Relaxed structures: BaCuSi

In BaCuSi, one Ba atom in 8 was replaced by Sr, Y or Cs. All runs used one cell of 24 atoms, in which the atoms and the lattice relaxed.

BaCuSi (P213), relaxed in HSE06:
{"group": "P2_13", "cell": {"a": 6.65}, "sites": [["Ba", "4a", 0.1214, 0.1214, 0.1214], ["Cu", "4a", 0.1017, 0.6017, 0.8983], ["Si", "4a", 0.1604, 0.3396, 0.6604]]}

BaCuSi (P213), relaxed in HSE12s:
{"group": "P2_13", "cell": {"a": 6.668}, "sites": [["Ba", "4a", 0.1212, 0.1212, 0.1212], ["Cu", "4a", 0.1016, 0.6016, 0.8984], ["Si", "4a", 0.1609, 0.3391, 0.6609]]}

Sr substituting for Ba in BaCuSi (P213), 1 in 8, relaxed in r2SCAN:
{"group": "R3", "cell": {"a": 9.31, "c": 22.946}, "sites": [["Ba", "3a", 0, 0, 0.4375], ["Ba", "9b", 0.0835, 0.4166, 0.8543], ["Ba", "9b", 0.0856, 0.4165, 0.3536], ["Cu", "3a", 0, 0, 0.3007], ["Cu", "3a", 0, 0, 0.8026], ["Cu", "9b", 0.0304, 0.7654, 0.0663], ["Cu", "9b", 0.0355, 0.7664, 0.5664], ["Si", "3a", 0, 0, 0.0786], ["Si", "3a", 0, 0, 0.5787], ["Si", "9b", 0.1061, 0.7173, 0.973], ["Si", "9b", 0.1066, 0.711, 0.4738], ["Sr", "3a", 0, 0, 0.9393]]}

Sr substituting for Ba in BaCuSi (P213), 1 in 8, relaxed in PBEsol:
{"group": "R3", "cell": {"a": 9.188, "c": 22.671}, "sites": [["Ba", "3a", 0, 0, 0.4375], ["Ba", "9b", 0.0002, 0.2498, 0.1876], ["Ba", "9b", 0.0857, 0.4168, 0.3537], ["Cu", "3a", 0, 0, 0.3002], ["Cu", "3a", 0, 0, 0.8019], ["Cu", "9b", 0.0323, 0.7661, 0.0665], ["Cu", "9b", 0.0372, 0.7672, 0.5667], ["Si", "3a", 0, 0, 0.0787], ["Si", "3a", 0, 0, 0.5788], ["Si", "9b", 0.1064, 0.7172, 0.973], ["Si", "9b", 0.1064, 0.7111, 0.4737], ["Sr", "3a", 0, 0, 0.939]]}

Sr substituting for Ba in BaCuSi (P213), 1 in 8, relaxed in HSE06:
{"group": "R3", "cell": {"a": 9.349, "c": 23.079}, "sites": [["Ba", "3a", 0, 0, 0.4392], ["Ba", "9b", 0.0852, 0.4145, 0.854], ["Ba", "9b", 0.0873, 0.4145, 0.3531], ["Cu", "3a", 0, 0, 0.3008], ["Cu", "3a", 0, 0, 0.8027], ["Cu", "9b", 0.0305, 0.7655, 0.0663], ["Cu", "9b", 0.0356, 0.7663, 0.5664], ["Si", "3a", 0, 0, 0.0796], ["Si", "3a", 0, 0, 0.5795], ["Si", "9b", 0.1072, 0.7197, 0.9727], ["Si", "9b", 0.1078, 0.7132, 0.4733], ["Sr", "3a", 0, 0, 0.9409]]}

Y substituting for Ba in BaCuSi (P213), 1 in 8, relaxed in r2SCAN:
{"group": "R3", "cell": {"a": 9.23, "c": 22.983}, "sites": [["Ba", "3a", 0, 0, 0.4363], ["Ba", "9b", 0.0022, 0.2523, 0.1878], ["Ba", "9b", 0.0948, 0.4156, 0.3528], ["Cu", "3a", 0, 0, 0.2992], ["Cu", "3a", 0, 0, 0.8081], ["Cu", "9b", 0.0275, 0.7651, 0.0657], ["Cu", "9b", 0.0432, 0.769, 0.5659], ["Si", "3a", 0, 0, 0.0781], ["Si", "3a", 0, 0, 0.5773], ["Si", "9b", 0.1054, 0.7093, 0.4733], ["Si", "9b", 0.1063, 0.7352, 0.9709], ["Y", "3a", 0, 0, 0.9514]]}

Y substituting for Ba in BaCuSi (P213), 1 in 8, relaxed in PBEsol:
{"group": "R3", "cell": {"a": 9.105, "c": 22.71}, "sites": [["Ba", "3a", 0, 0, 0.4365], ["Ba", "9b", 0.0035, 0.2524, 0.1877], ["Ba", "9b", 0.0954, 0.416, 0.353], ["Cu", "3a", 0, 0, 0.2989], ["Cu", "3a", 0, 0, 0.8083], ["Cu", "9b", 0.0296, 0.7655, 0.0656], ["Cu", "9b", 0.046, 0.7699, 0.5666], ["Si", "3a", 0, 0, 0.0778], ["Si", "3a", 0, 0, 0.5775], ["Si", "9b", 0.105, 0.7092, 0.4734], ["Si", "9b", 0.1085, 0.7354, 0.9708], ["Y", "3a", 0, 0, 0.9497]]}

Y substituting for Ba in BaCuSi (P213), 1 in 8, relaxed in HSE06:
{"group": "R3", "cell": {"a": 9.269, "c": 23.13}, "sites": [["Ba", "3a", 0, 0, 0.4377], ["Ba", "9b", 0.0822, 0.4137, 0.8544], ["Ba", "9b", 0.0974, 0.4135, 0.3518], ["Cu", "3a", 0, 0, 0.2994], ["Cu", "3a", 0, 0, 0.8074], ["Cu", "9b", 0.0271, 0.7655, 0.0658], ["Cu", "9b", 0.0435, 0.7692, 0.5658], ["Si", "3a", 0, 0, 0.0804], ["Si", "3a", 0, 0, 0.5774], ["Si", "9b", 0.1059, 0.7114, 0.4727], ["Si", "9b", 0.1066, 0.7394, 0.9705], ["Y", "3a", 0, 0, 0.9549]]}

Cs substituting for Ba in BaCuSi (P213), 1 in 8, relaxed in r2SCAN:
{"group": "R3", "cell": {"a": 9.388, "c": 22.988}, "sites": [["Ba", "3a", 0, 0, 0.5619], ["Ba", "9b", 0.0059, 0.2551, 0.8117], ["Ba", "9b", 0.0857, 0.4079, 0.9791], ["Cs", "3a", 0, 0, 0.0669], ["Cu", "3a", 0, 0, 0.2017], ["Cu", "3a", 0, 0, 0.6981], ["Cu", "9b", 0.0961, 0.6901, 0.1009], ["Cu", "9b", 0.1007, 0.7025, 0.5998], ["Si", "3a", 0, 0, 0.4202], ["Si", "3a", 0, 0, 0.9194], ["Si", "9b", 0.0336, 0.7703, 0.6915], ["Si", "9b", 0.047, 0.7709, 0.1944]]}

Cs substituting for Ba in BaCuSi (P213), 1 in 8, relaxed in PBEsol:
{"group": "R3", "cell": {"a": 9.264, "c": 22.664}, "sites": [["Ba", "3a", 0, 0, 0.562], ["Ba", "9b", 0.0061, 0.2551, 0.8115], ["Ba", "9b", 0.0859, 0.4078, 0.9793], ["Cs", "3a", 0, 0, 0.0666], ["Cu", "3a", 0, 0, 0.2022], ["Cu", "3a", 0, 0, 0.6988], ["Cu", "9b", 0.0969, 0.6919, 0.1008], ["Cu", "9b", 0.1017, 0.7041, 0.5994], ["Si", "3a", 0, 0, 0.4203], ["Si", "3a", 0, 0, 0.9195], ["Si", "9b", 0.034, 0.7696, 0.6915], ["Si", "9b", 0.0475, 0.7719, 0.1943]]}

Cs substituting for Ba in BaCuSi (P213), 1 in 8, relaxed in HSE06:
{"group": "R3", "cell": {"a": 9.434, "c": 23.082}, "sites": [["Ba", "3a", 0, 0, 0.5604], ["Ba", "9b", 0.0098, 0.2569, 0.8124], ["Ba", "9b", 0.0844, 0.4093, 0.9792], ["Cs", "3a", 0, 0, 0.0662], ["Cu", "3a", 0, 0, 0.2018], ["Cu", "3a", 0, 0, 0.6982], ["Cu", "9b", 0.0957, 0.6897, 0.1008], ["Cu", "9b", 0.1011, 0.7032, 0.5997], ["Si", "3a", 0, 0, 0.4189], ["Si", "3a", 0, 0, 0.9191], ["Si", "9b", 0.0347, 0.7716, 0.6916], ["Si", "9b", 0.0498, 0.7723, 0.1947]]}

Cs substituting for Ba in BaCuSi (P213), 1 in 8, relaxed in HSE12s:
{"group": "R3", "cell": {"a": 9.461, "c": 23.145}, "sites": [["Ba", "3a", 0, 0, 0.5603], ["Ba", "9b", 0.0102, 0.2571, 0.8124], ["Ba", "9b", 0.0844, 0.4092, 0.9792], ["Cs", "3a", 0, 0, 0.0662], ["Cu", "3a", 0, 0, 0.2019], ["Cu", "3a", 0, 0, 0.6983], ["Cu", "9b", 0.0958, 0.6899, 0.1008], ["Cu", "9b", 0.1013, 0.7035, 0.5997], ["Si", "3a", 0, 0, 0.4185], ["Si", "3a", 0, 0, 0.9187], ["Si", "9b", 0.0352, 0.7721, 0.6916], ["Si", "9b", 0.0504, 0.7726, 0.1949]]}
